Relaxed structures: ScRhTe

In ScRhTe, a fraction x of the Te atoms was replaced by S. Every composition used one cell of 12 atoms with 4 of these sites, and the atoms and the lattice relaxed.

ScRhTe (F-43m), relaxed in r2SCAN+D3(BJ)-ATM:
{"group": "F-43m", "cell": {"a": 6.254}, "sites": [["Rh", "4d", 0.25, 0.25, 0.75], ["Sc", "4a", 0, 0, 0], ["Te", "4b", 0, 0, 0.5]]}

Sc4Rh4Te3S (P-43m), relaxed in PBEsol:
{"group": "P-43m", "cell": {"a": 6.145}, "sites": [["Rh", "4e", 0.2554, 0.2554, 0.7446], ["S", "1b", 0.5, 0.5, 0.5], ["Sc", "1a", 0, 0, 0], ["Sc", "3c", 0, 0.5, 0.5], ["Te", "3d", 0, 0, 0.5]]}

Sc4Rh4Te3S (P-43m), relaxed in r2SCAN+D3(BJ)-ATM:
{"group": "P-43m", "cell": {"a": 6.173}, "sites": [["Rh", "4e", 0.2545, 0.2545, 0.7455], ["S", "1b", 0.5, 0.5, 0.5], ["Sc", "1a", 0, 0, 0], ["Sc", "3c", 0, 0.5, 0.5], ["Te", "3d", 0, 0, 0.5]]}

Sc2Rh2TeS (P-4m2), relaxed in r2SCAN:
{"group": "P-4m2", "cell": {"a": 4.319, "c": 6.105}, "sites": [["Rh", "2g", 0, 0.5, 0.2586], ["S", "1d", 0, 0, 0.5], ["Sc", "1a", 0, 0, 0], ["Sc", "1c", 0.5, 0.5, 0.5], ["Te", "1b", 0.5, 0.5, 0]]}

Sc2Rh2TeS (P-4m2), relaxed in PBEsol:
{"group": "P-4m2", "cell": {"a": 4.282, "c": 6.066}, "sites": [["Rh", "2g", 0, 0.5, 0.2604], ["S", "1d", 0, 0, 0.5], ["Sc", "1a", 0, 0, 0], ["Sc", "1c", 0.5, 0.5, 0.5], ["Te", "1b", 0.5, 0.5, 0]]}

Sc2Rh2TeS (P-4m2), relaxed in r2SCAN+D3(BJ)-ATM:
{"group": "P-4m2", "cell": {"a": 4.303, "c": 6.084}, "sites": [["Rh", "2g", 0, 0.5, 0.2591], ["S", "1d", 0, 0, 0.5], ["Sc", "1a", 0, 0, 0], ["Sc", "1c", 0.5, 0.5, 0.5], ["Te", "1b", 0.5, 0.5, 0]]}

Sc4Rh4TeS3 (P-43m), relaxed in PBEsol:
{"group": "P-43m", "cell": {"a": 5.961}, "sites": [["Rh", "4e", 0.2552, 0.2552, 0.2552], ["S", "3c", 0, 0.5, 0.5], ["Sc", "1b", 0.5, 0.5, 0.5], ["Sc", "3d", 0, 0, 0.5], ["Te", "1a", 0, 0, 0]]}

Sc4Rh4TeS3 (P-43m), relaxed in r2SCAN+D3(BJ)-ATM:
{"group": "P-43m", "cell": {"a": 5.986}, "sites": [["Rh", "4e", 0.2547, 0.2547, 0.2547], ["S", "3c", 0, 0.5, 0.5], ["Sc", "1b", 0.5, 0.5, 0.5], ["Sc", "3d", 0, 0, 0.5], ["Te", "1a", 0, 0, 0]]}

ScRhS (F-43m), relaxed in r2SCAN+D3(BJ)-ATM:
{"group": "F-43m", "cell": {"a": 5.875}, "sites": [["Rh", "4d", 0.25, 0.25, 0.75], ["S", "4b", 0, 0, 0.5], ["Sc", "4a", 0, 0, 0]]}
